Relaxed structures: Pt5LiAg2

Biaxial strain was applied to Pt5LiAg2 in the (001) plane. Positive strain is tensile. The atoms and the rest of the lattice relaxed, so that the only stress is the imposed one.

Pt5LiAg2 (I4/mmm), relaxed in PBEsol (GPAW):
{"group": "I4/mmm", "cell": {"a": 3.888, "c": 15.759}, "sites": [["Ag", "4e", 0, 0, 0.2504], ["Li", "2a", 0, 0, 0], ["Pt", "2b", 0, 0, 0.5], ["Pt", "8g", 0, 0.5, 0.117]]}

Pt5LiAg2 (I4/mmm), -3% biaxial strain in the (001) plane, relaxed in r2SCAN (VASP):
{"group": "I4/mmm", "cell": {"a": 3.794, "c": 16.492}, "sites": [["Ag", "4e", 0, 0, 0.2507], ["Li", "2a", 0, 0, 0], ["Pt", "2b", 0, 0, 0.5], ["Pt", "8g", 0, 0.5, 0.1162]]}

Pt5LiAg2 (I4/mmm), -3% biaxial strain in the (001) plane, relaxed in PBEsol (GPAW):
{"group": "I4/mmm", "cell": {"a": 3.771, "c": 16.329}, "sites": [["Ag", "4e", 0, 0, 0.2504], ["Li", "2a", 0, 0, 0], ["Pt", "2b", 0, 0, 0.5], ["Pt", "8g", 0, 0.5, 0.1171]]}

Pt5LiAg2 (I4/mmm), -1.5% biaxial strain in the (001) plane, relaxed in r2SCAN (VASP):
{"group": "I4/mmm", "cell": {"a": 3.852, "c": 16.206}, "sites": [["Ag", "4e", 0, 0, 0.2507], ["Li", "2a", 0, 0, 0], ["Pt", "2b", 0, 0, 0.5], ["Pt", "8g", 0, 0.5, 0.1161]]}

Pt5LiAg2 (I4/mmm), -1.5% biaxial strain in the (001) plane, relaxed in PBEsol (GPAW):
{"group": "I4/mmm", "cell": {"a": 3.829, "c": 16.044}, "sites": [["Ag", "4e", 0, 0, 0.2504], ["Li", "2a", 0, 0, 0], ["Pt", "2b", 0, 0, 0.5], ["Pt", "8g", 0, 0.5, 0.1171]]}

Pt5LiAg2 (I4/mmm), +1.5% biaxial strain in the (001) plane, relaxed in r2SCAN (VASP):
{"group": "I4/mmm", "cell": {"a": 3.97, "c": 15.643}, "sites": [["Ag", "4e", 0, 0, 0.2506], ["Li", "2a", 0, 0, 0], ["Pt", "2b", 0, 0, 0.5], ["Pt", "8g", 0, 0.5, 0.116]]}

Pt5LiAg2 (I4/mmm), +1.5% biaxial strain in the (001) plane, relaxed in PBEsol (GPAW):
{"group": "I4/mmm", "cell": {"a": 3.946, "c": 15.466}, "sites": [["Ag", "4e", 0, 0, 0.2505], ["Li", "2a", 0, 0, 0], ["Pt", "2b", 0, 0, 0.5], ["Pt", "8g", 0, 0.5, 0.117]]}

Pt5LiAg2 (I4/mmm), +3% biaxial strain in the (001) plane, relaxed in r2SCAN (VASP):
{"group": "I4/mmm", "cell": {"a": 4.028, "c": 15.351}, "sites": [["Ag", "4e", 0, 0, 0.2507], ["Li", "2a", 0, 0, 0], ["Pt", "2b", 0, 0, 0.5], ["Pt", "8g", 0, 0.5, 0.116]]}

Pt5LiAg2 (I4/mmm), +3% biaxial strain in the (001) plane, relaxed in PBEsol (GPAW):
{"group": "I4/mmm", "cell": {"a": 4.004, "c": 15.172}, "sites": [["Ag", "4e", 0, 0, 0.2505], ["Li", "2a", 0, 0, 0], ["Pt", "2b", 0, 0, 0.5], ["Pt", "8g", 0, 0.5, 0.1171]]}

Pt5LiAg2 (I4/mmm), +3% biaxial strain in the (001) plane, other dimensions held, relaxed in r2SCAN (VASP):
{"group": "I4/mmm", "cell": {"a": 4.028, "c": 15.924}, "sites": [["Ag", "4e", 0, 0, 0.2508], ["Li", "2a", 0, 0, 0], ["Pt", "2b", 0, 0, 0.5], ["Pt", "8g", 0, 0.5, 0.1154]]}

Pt5LiAg2 (I4/mmm), +3% biaxial strain in the (001) plane, other dimensions held, relaxed in PBEsol (GPAW):
{"group": "I4/mmm", "cell": {"a": 4.004, "c": 15.759}, "sites": [["Ag", "4e", 0, 0, 0.2506], ["Li", "2a", 0, 0, 0], ["Pt", "2b", 0, 0, 0.5], ["Pt", "8g", 0, 0.5, 0.1165]]}
